Relaxed structures: InNaO

In InNaO, every O atom was replaced by S or Se. Each began in the structure of InNaO, and the atoms and the lattice relaxed within its symmetry.

InNaSe (P4/mmm), unstable to distortion according to a learned potential, relaxed in PBE (VASP):
{"group": "P4/mmm", "cell": {"a": 4.157, "c": 5.546}, "sites": [["In", "1a", 0, 0, 0], ["Na", "1d", 0.5, 0.5, 0.5], ["Se", "1b", 0, 0, 0.5]]}
